Relaxed structures: PbSnSe2

Films of PbSnSe2 with (100) faces were cut to different thicknesses. Each has the bulk's composition, and bare surfaces. Indices refer to the conventional cell of the ordered crystal (Pmn21). On the cubic axes of the simpler crystal in which Sn and Pb aren't told apart, (100) is of the type {110}. The in-plane lattice was held at the bulk's, and all atoms relaxed.

PbSnSe2 (P4/nmm), relaxed in PBEsol:
{"group": "P4/nmm", "origin": 2, "cell": {"a": 4.25, "c": 12.075}, "sites": [["Pb", "2c", 0.25, 0.25, 0.1252], ["Se", "2c", 0.25, 0.25, 0.3788], ["Se", "2c", 0.25, 0.25, 0.871], ["Sn", "2c", 0.25, 0.25, 0.6236]]}

The (100) surface of PbSnSe2 (P4/nmm), 4.4 Å film, relaxed in PBEsol:
8
Lattice="12.0751 0 0 0 4.2505 0 0 0 15.1776" pbc="T T F"
Pb 1.512 3.188 6.6
Sn 7.543 3.188 6.573
Se 10.53 3.188 6.748
Se 4.561 3.188 6.856
Se 7.514 1.063 8.321
Se 1.545 1.063 8.429
Sn 4.532 1.063 8.604
Pb 10.563 1.063 8.577

The (100) surface of PbSnSe2 (P4/nmm), 4.4 Å film, relaxed in r2SCAN:
8
Lattice="12.2733 0 0 0 4.3756 0 0 0 15.1776" pbc="T T F"
Sn 7.663 3.282 6.548
Pb 1.542 3.282 6.584
Se 10.701 3.282 6.803
Se 4.637 3.282 6.923
Se 7.636 1.094 8.255
Se 1.572 1.094 8.375
Sn 4.61 1.094 8.63
Pb 10.732 1.094 8.593

The (100) surface of PbSnSe2 (P4/nmm), 6.5 Å film, relaxed in PBEsol:
12
Lattice="12.0751 0 0 0 4.2505 0 0 0 17.3552" pbc="T T F"
Pb 1.288 3.189 6.619
Se 10.734 3.189 6.595
Se 4.762 3.187 6.706
Sn 7.318 3.187 6.687
Se 1.591 1.064 8.678
Sn 4.561 1.062 8.678
Se 7.537 1.062 8.678
Pb 10.562 1.063 8.678
Se 4.762 3.187 10.649
Pb 1.288 3.189 10.736
Sn 7.318 3.187 10.668
Se 10.734 3.189 10.76

The (100) surface of PbSnSe2 (P4/nmm), 6.5 Å film, relaxed in r2SCAN:
12
Lattice="12.2733 0 0 0 4.3756 0 0 0 17.3552" pbc="T T F"
Pb 1.297 3.281 6.621
Se 10.956 3.282 6.599
Se 4.857 3.282 6.7
Sn 7.392 3.282 6.693
Se 1.62 1.093 8.678
Sn 4.632 1.093 8.678
Se 7.652 1.094 8.678
Pb 10.739 1.094 8.678
Pb 1.297 3.281 10.734
Se 4.857 3.282 10.655
Sn 7.392 3.282 10.662
Se 10.956 3.282 10.756

The (100) surface of PbSnSe2 (P4/nmm), 8.7 Å film, relaxed in PBEsol:
16
Lattice="12.0751 0 0 0 4.2505 0 0 0 19.5328" pbc="T T F"
Pb 1.516 3.188 6.591
Sn 7.574 3.188 6.614
Se 10.579 3.188 6.618
Se 4.607 3.188 6.778
Se 1.593 1.063 8.449
Se 7.564 1.063 8.395
Pb 10.59 1.063 8.503
Sn 4.574 1.063 8.554
Pb 1.485 3.188 11.03
Sn 7.501 3.188 10.979
Se 4.511 3.188 11.138
Se 10.482 3.188 11.084
Se 7.468 1.063 12.755
Se 1.496 1.063 12.914
Sn 4.501 1.063 12.919
Pb 10.56 1.063 12.942

The (100) surface of PbSnSe2 (P4/nmm), 8.7 Å film, relaxed in r2SCAN (doubtful: this method may have relaxed the cell to another structure than the given one):
16
Lattice="12.2733 0 0 0 4.3756 0 0 0 19.5328" pbc="T T F"
Pb 1.951 3.282 6.514
Sn 8.01 3.282 6.502
Se 11.399 3.282 6.805
Se 5.282 3.282 6.979
Se 8.299 1.094 8.2
Se 2.271 1.094 8.325
Pb 11.144 1.094 8.624
Sn 5.047 1.094 8.717
Sn 7.227 3.282 10.816
Pb 1.13 3.282 10.908
Se 10.003 3.282 11.208
Se 3.975 3.282 11.333
Se 6.991 1.094 12.553
Se 0.874 1.094 12.728
Sn 4.263 1.094 13.031
Pb 10.322 1.094 13.019
